Relaxed structures: CuAuZn2Ge2

A uniaxial stress strained CuAuZn2Ge2 along [0001]. Positive strain is tensile. Indices refer to the conventional cell of the ordered crystal (R3m). The atoms and the rest of the lattice relaxed, so that the only stress is the imposed one.

CuAuZn2Ge2 (R3m), -1% uniaxial strain along [0001], relaxed in PBEsol (VASP):
{"group": "R3m", "cell": {"a": 4.152, "c": 20.433}, "sites": [["Au", "3a", 0, 0, 0.5001], ["Cu", "3a", 0, 0, 0.9996], ["Ge", "3a", 0, 0, 0.37], ["Ge", "3a", 0, 0, 0.8814], ["Zn", "3a", 0, 0, 0.1186], ["Zn", "3a", 0, 0, 0.6302]]}

CuAuZn2Ge2 (R3m), -2% uniaxial strain along [0001], relaxed in PBEsol (VASP):
{"group": "R3m", "cell": {"a": 4.168, "c": 20.227}, "sites": [["Au", "3a", 0, 0, 0.4999], ["Cu", "3a", 0, 0, 0.0004], ["Ge", "3a", 0, 0, 0.1195], ["Ge", "3a", 0, 0, 0.6307], ["Zn", "3a", 0, 0, 0.369], ["Zn", "3a", 0, 0, 0.8804]]}

CuAuZn2Ge2 (R3m), -3% uniaxial strain along [0001], relaxed in PBEsol (VASP):
{"group": "R3m", "cell": {"a": 4.185, "c": 20.02}, "sites": [["Au", "3a", 0, 0, 0.5], ["Cu", "3a", 0, 0, 0.9995], ["Ge", "3a", 0, 0, 0.3685], ["Ge", "3a", 0, 0, 0.8795], ["Zn", "3a", 0, 0, 0.1207], ["Zn", "3a", 0, 0, 0.6319]]}

CuAuZn2Ge2 (R3m), -3% uniaxial strain along [0001], other dimensions held, relaxed in PBEsol (VASP):
{"group": "R3m", "cell": {"a": 4.136, "c": 20.02}, "sites": [["Au", "3a", 0, 0, 0.4999], ["Cu", "3a", 0, 0, 0.0005], ["Ge", "3a", 0, 0, 0.1197], ["Ge", "3a", 0, 0, 0.631], ["Zn", "3a", 0, 0, 0.3687], ["Zn", "3a", 0, 0, 0.8803]]}
